Relaxed structures: In2Ga2As3Sb

In In2Ga2As3Sb, every Ga atom was replaced by B or Al. Each began in the structure of In2Ga2As3Sb, and the atoms and the lattice relaxed within its symmetry.

In2Ga2As3Sb (Fmm2), relaxed in PBEsol (VASP):
{"group": "Fmm2", "cell": {"a": 8.431, "b": 8.473, "c": 12.022}, "sites": [["As", "4a", 0, 0, 0.1355], ["As", "8b", 0.25, 0.25, 0.3658], ["Ga", "8c", 0, 0.2385, 0.2538], ["In", "8d", 0.2384, 0, 0.9955], ["Sb", "4a", 0, 0, 0.6344]]}

In2Ga2As3Sb (Fmm2), relaxed in SCAN+rVV10 (VASP):
{"group": "Fmm2", "cell": {"a": 8.409, "b": 8.459, "c": 11.998}, "sites": [["As", "4a", 0, 0, 0.135], ["As", "8b", 0.25, 0.25, 0.3662], ["Ga", "8c", 0, 0.2381, 0.2538], ["In", "8d", 0.2391, 0, 0.9953], ["Sb", "4a", 0, 0, 0.6345]]}

In2Ga2As3Sb (Fmm2), relaxed in AM05 (SIESTA):
{"group": "Fmm2", "cell": {"a": 8.502, "b": 8.537, "c": 12.119}, "sites": [["As", "4a", 0, 0, 0.135], ["As", "8b", 0.25, 0.25, 0.3661], ["Ga", "8c", 0, 0.2389, 0.2536], ["In", "8d", 0.239, 0, 0.9957], ["Sb", "4a", 0, 0, 0.6341]]}

In2B2As3Sb (Fmm2), relaxed in PBEsol (VASP):
{"group": "Fmm2", "cell": {"a": 7.56, "b": 7.688, "c": 11.736}, "sites": [["As", "4a", 0, 0, 0.1577], ["As", "8b", 0.25, 0.25, 0.3478], ["B", "8c", 0, 0.236, 0.2531], ["In", "8d", 0.2344, 0, 0.9946], ["Sb", "4a", 0, 0, 0.6512]]}

In2B2As3Sb (Fmm2), relaxed in AM05 (SIESTA):
{"group": "Fmm2", "cell": {"a": 7.652, "b": 7.741, "c": 11.782}, "sites": [["As", "4a", 0, 0, 0.1567], ["As", "8b", 0.25, 0.25, 0.3483], ["B", "8c", 0, 0.237, 0.253], ["In", "8d", 0.2351, 0, 0.9951], ["Sb", "4a", 0, 0, 0.6506]]}

In2Al2As3Sb (Fmm2), relaxed in r2SCAN (VASP):
{"group": "Fmm2", "cell": {"a": 8.461, "b": 8.514, "c": 12.017}, "sites": [["Al", "8c", 0, 0.2372, 0.2543], ["As", "4a", 0, 0, 0.1359], ["As", "8b", 0.25, 0.25, 0.3649], ["In", "8d", 0.2388, 0, 0.9954], ["Sb", "4a", 0, 0, 0.6349]]}

In2Al2As3Sb (Fmm2), relaxed in PBEsol (VASP):
{"group": "Fmm2", "cell": {"a": 8.453, "b": 8.502, "c": 11.973}, "sites": [["Al", "8c", 0, 0.2373, 0.2543], ["As", "4a", 0, 0, 0.1353], ["As", "8b", 0.25, 0.25, 0.3653], ["In", "8d", 0.239, 0, 0.9954], ["Sb", "4a", 0, 0, 0.6348]]}

In2Al2As3Sb (Fmm2), relaxed in SCAN+rVV10 (VASP):
{"group": "Fmm2", "cell": {"a": 8.424, "b": 8.482, "c": 11.953}, "sites": [["Al", "8c", 0, 0.237, 0.2543], ["As", "4a", 0, 0, 0.1354], ["As", "8b", 0.25, 0.25, 0.3652], ["In", "8d", 0.2394, 0, 0.9953], ["Sb", "4a", 0, 0, 0.6348]]}

In2Al2As3Sb (Fmm2), relaxed in HSE03 (VASP):
{"group": "Fmm2", "cell": {"a": 8.467, "b": 8.518, "c": 12.021}, "sites": [["Al", "8c", 0, 0.2375, 0.2542], ["As", "4a", 0, 0, 0.1356], ["As", "8b", 0.25, 0.25, 0.3651], ["In", "8d", 0.239, 0, 0.9954], ["Sb", "4a", 0, 0, 0.6349]]}

In2Al2As3Sb (Fmm2), relaxed in AM05 (SIESTA):
{"group": "Fmm2", "cell": {"a": 8.501, "b": 8.546, "c": 12.065}, "sites": [["Al", "8c", 0, 0.2379, 0.2541], ["As", "4a", 0, 0, 0.1354], ["As", "8b", 0.25, 0.25, 0.3652], ["In", "8d", 0.2394, 0, 0.9956], ["Sb", "4a", 0, 0, 0.6349]]}

In2Al2As3Sb (Fmm2), held on the lattice of In2Ga2As3Sb, relaxed in r2SCAN (VASP):
{"group": "Fmm2", "cell": {"a": 8.454, "b": 8.492, "c": 12.064}, "sites": [["Al", "8c", 0, 0.2372, 0.2543], ["As", "4a", 0, 0, 0.1358], ["As", "8b", 0.25, 0.25, 0.3649], ["In", "8d", 0.2388, 0, 0.9955], ["Sb", "4a", 0, 0, 0.6348]]}

In2Al2As3Sb (Fmm2), held on the lattice of In2Ga2As3Sb, relaxed in PBEsol (VASP):
{"group": "Fmm2", "cell": {"a": 8.428, "b": 8.475, "c": 12.027}, "sites": [["Al", "8c", 0, 0.2372, 0.2543], ["As", "4a", 0, 0, 0.1352], ["As", "8b", 0.25, 0.25, 0.3653], ["In", "8d", 0.2389, 0, 0.9954], ["Sb", "4a", 0, 0, 0.6347]]}

In2Al2As3Sb (Fmm2), held on the lattice of In2Ga2As3Sb, relaxed in AM05 (SIESTA):
{"group": "Fmm2", "cell": {"a": 8.5, "b": 8.539, "c": 12.124}, "sites": [["Al", "8c", 0, 0.2379, 0.2541], ["As", "4a", 0, 0, 0.1353], ["As", "8b", 0.25, 0.25, 0.3652], ["In", "8d", 0.2395, 0, 0.9957], ["Sb", "4a", 0, 0, 0.6348]]}
